Monoclinic TaNb3C2N2 from first principles

The starting structure is that of NbN (P-6m2), with 1/4 of the Nb replaced by Ta and 1/2 of the N replaced by C in one ordered arrangement.

VASP relaxed the cell in PBEsol, with PBE PAW potentials (C, N, Nb_sv, Ta_pv), a 520 eV cutoff, Gaussian smearing of 0.1 eV. A copy was also relaxed with the machine-learned potential SevenNet-0.

Computing times, on virtual CPUs of a shared server
Method | k-points | Work | Runs | Total CPU time
PBEsol (VASP) | 5×5×5 to 8×13×7 | 3 cells of 8 to 32 atoms, relaxed | 15 | 6 h
r2SCAN (VASP) | 7×7×7 or 8×13×7 | 2 cells of 8 to 16 atoms, fixed geometry | 6 | 67 min
SevenNet-0 | n/a | 3 cells of 8 to 32 atoms, relaxed, some with phonons and elastic constants | 113 | 1.3 min
This crystal was computed as one of a series. A total includes any relaxation, mostly from another method's geometry, and further runs for band edges, spin states, other properties or references, whose cells and meshes can differ.

The formation energy's elemental references include diamond-cubic C. The density of states is a broadened average over interpolated bands, and can be 20% or more from the value at the Fermi level itself.

data_TaNb3C2N2
_symmetry_space_group_name_H-M 'Pm'
_symmetry_Int_Tables_number 6
_cell_length_a 5.16
_cell_length_b 2.979
_cell_length_c 5.697
_cell_angle_alpha 90
_cell_angle_beta 90.08
_cell_angle_gamma 90
loop_
_atom_site_label
_atom_site_fract_x
_atom_site_fract_y
_atom_site_fract_z
C1 0.3283 0.5 0.0006
C2 0.8305 0 0.5001
N1 0.3362 0.5 0.4989
N2 0.8389 0 0.0003
Nb1 0.1669 0 0.7507
Nb2 0.6671 0.5 0.2509
Nb3 0.6663 0.5 0.7495
Ta1 0.1657 0 0.249

At 0 K, SevenNet-0 finds no imaginary vibration in a supercell of 32 atoms.

Property | Method and value
Formation energy (eV/atom) | PBEsol gives −0.836, SevenNet-0 gives −0.574
Bulk modulus (GPa) | SevenNet-0 gives 287
Density of states within 0.4 eV of E_F (states/eV per atom) | PBEsol gives 0.48